Relaxed structures: Mo2CrN3

One point defect at a time was put into Mo2CrN3: Mo vacancy; N interstitial. The perfect cell has 24 atoms. Its lattice was held, and the atoms relaxed.

A neutral Mo vacancy in Mo2CrN3 (P-6m2), 24-atom cell, relaxed in PBEsol (VASP):
{"group": "P3m1", "cell": {"a": 5.598, "c": 8.198}, "sites": [["Cr", "1a", 0, 0, 0.0084], ["Cr", "3d", 0.5054, 0.0108, 0.0004], ["Mo", "1a", 0, 0, 0.6644], ["Mo", "3d", 0.5, 0, 0.326], ["Mo", "3d", 0.5021, 0.0041, 0.6734], ["N", "1b", "1/3", "2/3", 0.1657], ["N", "1b", "1/3", "2/3", 0.4948], ["N", "1b", "1/3", "2/3", 0.8422], ["N", "3d", 0.3311, 0.1655, 0.8427], ["N", "3d", 0.337, 0.1685, 0.1498], ["N", "3d", 0.3373, 0.1686, 0.5071]]}

A neutral N interstitial in Mo2CrN3 (P-6m2), 24-atom cell, spin-polarized, relaxed in PBEsol (VASP) (doubtful):
{"group": "P-6", "cell": {"a": 5.598, "c": 8.198}, "sites": [["Cr", "1a", 0, 0, 0], ["Cr", "3j", 0.02, 0.4509, 0], ["Mo", "2g", 0, 0, 0.3362], ["Mo", "6l", 0.4974, 0.4963, 0.3271], ["N", "1d", "1/3", "2/3", 0.5], ["N", "1e", "2/3", "1/3", 0], ["N", "2h", "1/3", "2/3", 0.1628], ["N", "3k", 0.3392, 0.1676, 0.5], ["N", "6l", 0.3105, 0.1498, 0.1753]]}
